Pb6SeTe5 (P2/m)

The starting structure is that of PbTe (Fm-3m), with 1/6 of the Te replaced by Se in one ordered arrangement.

How was it computed?
The geometry is from PBEsol (VASP, 450 eV cutoff) under symmetry constraints. Single-point runs followed with the hybrid HSE06@PBE (GPAW). Values from the machine-learned potential PET-MAD-S 1.6 follow a separate relaxation.

Computing times, on virtual CPUs of a shared server
Method | k-points | One run
PBEsol (VASP) | 4×6×3 | not given
GLLB-SC (GPAW) | 4×6×3 | 3.6 min on 4 CPUs
HSE06@PBE (GPAW) | 2×3×2 | 4.7 min on 4 CPUs
PET-MAD-S 1.6 | n/a | under 1 s on 1 CPU
One run is the wall time to compute the 12-atom cell from scratch, at fixed geometry with those k-points, plus any analysis of its bands, orbitals and charges, which differs between methods.

Spin-orbit coupling is left out of the properties listed below, though the crystal holds Pb and Te.

Where are the atoms?
The crystal is monoclinic (P2/m). Its primitive cell in POSCAR format:
Pb6SeTe5
1.0
7.8202 0.0017 0
0 0 -4.5165
-0.0008 11.0624 0
Se Te Pb
1 5 6
Direct
0 0 0
0.3335 0 0.3262
0.6665 0 0.6738
0.5 0.5 0
0.8332 0.5 0.3335
0.1668 0.5 0.6665
0.6765 0 0.1614
0 0 0.5
0.3235 0 0.8386
0.1576 0.5 0.1571
0.5 0.5 0.5
0.8424 0.5 0.8429

What does the calculation predict?
Method | Band gap (eV) | Formation energy (eV/atom) | Volume per atom (Å³) | Bulk modulus (GPa)
PBEsol | 0.43 | −0.397 | 32.56 | n/a
HSE06@PBE | 0.75 | n/a | n/a | n/a
PET-MAD-S 1.6 | n/a | −0.546 | 34.22 | 40

In PBEsol the gap is direct; the valence edge is mainly Te p and Pb s; the conduction edge is mainly Pb p and Te s. The tight-binding model GFN1-xTB disagrees on the bulk modulus, giving 96 GPa. GLLB-SC in the program GPAW disagrees on the band gap, giving 1.05 eV.

What is known of its stability?
The polar vibrations of monochalcogenides of Ge, Sn or Pb are sensitive to the pseudopotential, the basis and, with a narrow gap or none, the k-mesh. Under one functional, two programs can differ on them by tens of cm⁻¹, and even on whether the cell is stable, so a difference between methods needn't come from the functional. At 0 K, local-orbital PBE in the program CP2K finds a vibration that is very soft or unstable.